YScAlN3 (P21)

This crystal was built from YGaAlN3 (P21; itself made from YGa2N3 by substitution) by replacing Ga by Sc.

Structure relaxed by PBE in the program VASP. Relaxed separately: the machine-learned potential SevenNet-l3i5.

Computing times, on virtual CPUs of a shared server
Method | k-points | One run
PBE (VASP) | 5×5×5 | 4.7 min on 1 CPU
SevenNet-l3i5 | n/a | under 1 s on 1 CPU
One run is the wall time to compute the 12-atom cell from scratch, at fixed geometry with those k-points, plus any analysis of its bands, orbitals and charges, which differs between methods.

The crystal is monoclinic (P21). Its primitive cell in extended XYZ format, in Å:
12
Lattice="0 -3.1009 5.3281 5.051 0 0 0 6.2297 -0.0496" pbc="T T T"
N 4.338 1.863 3.391
N 4.504 2.062 0.192
N 1.813 1.266 1.888
N 1.979 1.066 5.086
N 4.683 -0.852 1.673
N 2.157 3.981 3.606
Al 2.45 2.038 3.488
Al 4.976 1.09 1.79
Sc 2.367 2.106 0.068
Sc 4.892 1.023 5.21
Y 2.306 -0.914 1.746
Y 4.831 4.043 3.532

Y has 5 N at 2.24 to 2.68 Å; Sc has 4 N at 2.08 to 2.16 Å; Al has 4 N at 1.89 to 1.97 Å.

At 0 K, SevenNet-l3i5 finds no imaginary vibration in a supercell of 24 atoms.

Property | PBE | SevenNet-l3i5
Band gap (eV) | 2.21 | n/a
Formation energy (eV/atom) | −1.521 | −1.549
Volume per atom (Å³) | 13.91 | 13.99
Bulk modulus (GPa) | n/a | 129
Harmonic-mean electron mass (m_e) | 0.879 | n/a
Harmonic-mean hole mass (m_e) | 1.21 | n/a

In PBE the gap is indirect; the valence edge is mainly N p; the conduction edge is mainly Y d and Sc d.